Relaxed structures: Os

In pure Os, every Os atom was replaced by Cu or Ru. Each began in the structure of Os, and the atoms and the lattice relaxed within its symmetry.

Os (P63/mmc), relaxed in optB86b-vdW (VASP):
{"group": "P6_3/mmc", "cell": {"a": 2.747, "c": 4.336}, "sites": [["Os", "2c", "1/3", "2/3", 0.25]]}

Cu (P63/mmc), relaxed in PBE (CP2K):
{"group": "P6_3/mmc", "cell": {"a": 2.584, "c": 4.22}, "sites": [["Cu", "2c", "1/3", "2/3", 0.25]]}
